Relaxed structures: Sn2SiGeO8

In Sn2SiGeO8, a fraction x of the Sn atoms was replaced by Zr. Every composition used one cell of 12 atoms with 2 of these sites, and the atoms and the lattice relaxed.

Sn2SiGeO8 (I-4m2), relaxed in PBEsol (VASP):
{"group": "I-4m2", "cell": {"a": 6.544, "c": 6.228}, "sites": [["Ge", "2b", 0, 0, 0.5], ["O", "8i", 0, 0.1896, 0.3023], ["O", "8i", 0, 0.3154, 0.9297], ["Si", "2d", 0, 0.5, 0.75], ["Sn", "2a", 0, 0, 0], ["Sn", "2c", 0, 0.5, 0.25]]}

Sn2SiGeO8 (I-4m2), relaxed in LDA (Quantum ESPRESSO):
{"group": "I-4m2", "cell": {"a": 6.481, "c": 6.184}, "sites": [["Ge", "2b", 0, 0, 0.5], ["O", "8i", 0, 0.1899, 0.3022], ["O", "8i", 0, 0.3151, 0.9294], ["Si", "2d", 0, 0.5, 0.75], ["Sn", "2a", 0, 0, 0], ["Sn", "2c", 0, 0.5, 0.25]]}

Sn2SiGeO8 (I-4m2), relaxed in BLYP (SIESTA):
{"group": "I-4m2", "cell": {"a": 6.76, "c": 6.386}, "sites": [["Ge", "2b", 0, 0, 0.5], ["O", "8i", 0, 0.1876, 0.3007], ["O", "8i", 0, 0.3184, 0.9292], ["Si", "2d", 0, 0.5, 0.75], ["Sn", "2a", 0, 0, 0], ["Sn", "2c", 0, 0.5, 0.25]]}

ZrSnSiGeO8 (I-4m2), relaxed in PBEsol (VASP):
{"group": "I-4m2", "cell": {"a": 6.648, "c": 6.131}, "sites": [["Ge", "2b", 0, 0, 0.5], ["O", "8i", 0, 0.1883, 0.3026], ["O", "8i", 0, 0.3183, 0.9324], ["Si", "2d", 0, 0.5, 0.75], ["Sn", "2a", 0, 0, 0], ["Zr", "2c", 0, 0.5, 0.25]]}

ZrSnSiGeO8 (I-4m2), relaxed in r2SCAN (VASP):
{"group": "I-4m2", "cell": {"a": 6.639, "c": 6.136}, "sites": [["Ge", "2b", 0, 0, 0.5], ["O", "8i", 0, 0.1881, 0.3036], ["O", "8i", 0, 0.3174, 0.9296], ["Si", "2d", 0, 0.5, 0.75], ["Sn", "2a", 0, 0, 0], ["Zr", "2c", 0, 0.5, 0.25]]}

ZrSnSiGeO8 (I-4m2), relaxed in LDA (Quantum ESPRESSO):
{"group": "I-4m2", "cell": {"a": 6.589, "c": 6.086}, "sites": [["Ge", "2b", 0, 0, 0.5], ["O", "8i", 0, 0.1883, 0.3024], ["O", "8i", 0, 0.3179, 0.9321], ["Si", "2d", 0, 0.5, 0.75], ["Sn", "2a", 0, 0, 0], ["Zr", "2c", 0, 0.5, 0.25]]}

ZrSnSiGeO8 (I-4m2), relaxed in BLYP (SIESTA):
{"group": "I-4m2", "cell": {"a": 6.825, "c": 6.283}, "sites": [["Ge", "2b", 0, 0, 0.5], ["O", "8i", 0, 0.189, 0.3025], ["O", "8i", 0, 0.3219, 0.933], ["Si", "2d", 0, 0.5, 0.75], ["Sn", "2a", 0, 0, 0], ["Zr", "2c", 0, 0.5, 0.25]]}

Zr2SiGeO8 (I-4m2), relaxed in BLYP (SIESTA):
{"group": "I-4m2", "cell": {"a": 6.794, "c": 6.275}, "sites": [["Ge", "2b", 0, 0, 0.5], ["O", "8i", 0, 0.1885, 0.3015], ["O", "8i", 0, 0.3178, 0.9286], ["Si", "2d", 0, 0.5, 0.75], ["Zr", "2a", 0, 0, 0], ["Zr", "2c", 0, 0.5, 0.25]]}
